Relaxed structures: Li2ZnSi3

In Li2ZnSi3, one Si atom in 12 (next to 6 Li, 1 Si and 3 Zn) was replaced by Al or As. All runs used one cell of 24 atoms, in which the atoms and the lattice relaxed.

Al substituting for Si (next to 6 Li, 1 Si and 3 Zn) in Li2ZnSi3 (Cm), 1 in 12, relaxed in PBE (VASP):
24
Lattice="-2.0398 -3.5339 -6.6257 2.0405 3.5335 -6.6257 8.1387 0.0127 -0.0004" pbc="T T T"
Si 6.099 1.189 -10.302
Al 2.043 1.176 -10.232
Zn 4.119 -0.022 -9.564
Zn 8.098 -0.006 -9.599
Li 2.028 -1.204 -8.558
Li 4.097 2.379 -8.558
Li 8.127 2.376 -8.572
Li 6.124 -1.18 -8.455
Si 4.078 0.001 -7.008
Si 8.134 0.016 -7.038
Si 0.002 -2.357 -6.175
Si 4.061 -2.358 -6.152
Si 2.027 1.186 -6.165
Si 6.113 1.196 -6.152
Li 2.04 -1.161 -4.786
Li 6.088 -1.159 -4.788
Li 4.066 2.347 -4.786
Li 8.134 2.372 -4.698
Si 2.034 1.182 -3.68
Si 6.1 1.191 -3.676
Zn 4.073 0.004 -3.024
Zn 8.134 0.057 -2.974
Si 4.078 0.001 -0.418
Si 8.133 0.015 -0.412

As substituting for Si (next to 6 Li, 1 Si and 3 Zn) in Li2ZnSi3 (Cm), 1 in 12, relaxed in PBE (VASP):
24
Lattice="-2.0482 -3.5467 -6.5382 2.0474 3.5471 -6.5382 8.1923 -0.0006 0.0004" pbc="T T T"
As 2.046 1.183 -10.208
Si 6.144 1.195 -10.167
Zn 4.158 -0.036 -9.468
Zn 8.127 -0.039 -9.468
Li 2.053 -1.216 -8.41
Li 4.128 2.377 -8.41
Li 8.161 2.382 -8.417
Li 6.136 -1.178 -8.316
Si 0.013 0.019 -6.907
Si 4.08 0.009 -6.906
Si 0.002 -2.366 -6.19
Si 4.095 -2.372 -6.09
Si 2.042 1.186 -6.076
Si 6.149 1.187 -6.09
Li 2.069 -1.172 -4.717
Li 6.124 -1.171 -4.723
Li 4.097 2.341 -4.717
Li 8.192 2.364 -4.657
Si 2.06 1.176 -3.62
Si 6.134 1.175 -3.629
Zn 4.096 0 -2.972
Zn 8.193 0.074 -2.929
Si -0.01 -0.022 -0.369
Si 4.106 -0.006 -0.378
